Crystal record: Mo2Ru2CAs3 (P3m1)

This crystal was built from Mo2Ru2CN3 (P3m1; itself made from MoN by substitution) by replacing N by As.

The geometry is from r2SCAN (VASP, 520 eV cutoff) under symmetry constraints. Values from PBE (Quantum ESPRESSO) and the machine-learned potential PET-MAD-S 1.6 follow a separate relaxation.

Computing times, on virtual CPUs of a shared server
Method | k-points | One run
r2SCAN (VASP) | 13×13×3 | not given
r2SCAN (GPAW) | 13×13×3 | 6.7 min on 8 CPUs
PBE (Quantum ESPRESSO) | 13×13×3 | not given
rSCAN (VASP) | 13×13×3 | not given
PET-MAD-S 1.6 | n/a | under 1 s on 1 CPU
One run is the wall time to compute the 8-atom cell from scratch, at fixed geometry with those k-points, plus any analysis of its bands, orbitals and charges, which differs between methods.

The density of states is a broadened average over interpolated bands, and can be 20% or more from the value at the Fermi level itself. The formation energy's elemental references include diamond-cubic C.

The crystal is trigonal (P3m1). Its primitive cell in fractional coordinates:
a, b, c = 3.125, 3.125, 13.43 Å; α, β, γ = 90°, 90°, 120°
C 0 0 0.8788
As 0.6667 0.3333 0.3746
As 0 0 0.6466
As 0.6667 0.3333 0.1109
Mo 0.3333 0.6667 0.5112
Mo 0.3333 0.6667 0.9663
Ru 0.3333 0.6667 0.2407
Ru 0.3333 0.6667 0.7709

Property | Method and value
Formation energy (eV/atom) | r2SCAN gives 0.115, PBE gives 0.133, PET-MAD-S 1.6 gives 0.114
Volume per atom (Å³) | r2SCAN gives 14.20, PBE gives 14.27, PET-MAD-S 1.6 gives 13.96
Bulk modulus (GPa) | PET-MAD-S 1.6 gives 167
Density of states at E_F (states/eV per atom) | r2SCAN gives 0.90, PBE gives 1.01

It has no band gap in r2SCAN, and the states at the Fermi level are mainly Ru d and Mo d.

At 0 K, PET-MAD-S 1.6 finds no imaginary vibration in a supercell of 32 atoms. In r2SCAN it is unstable against its elements.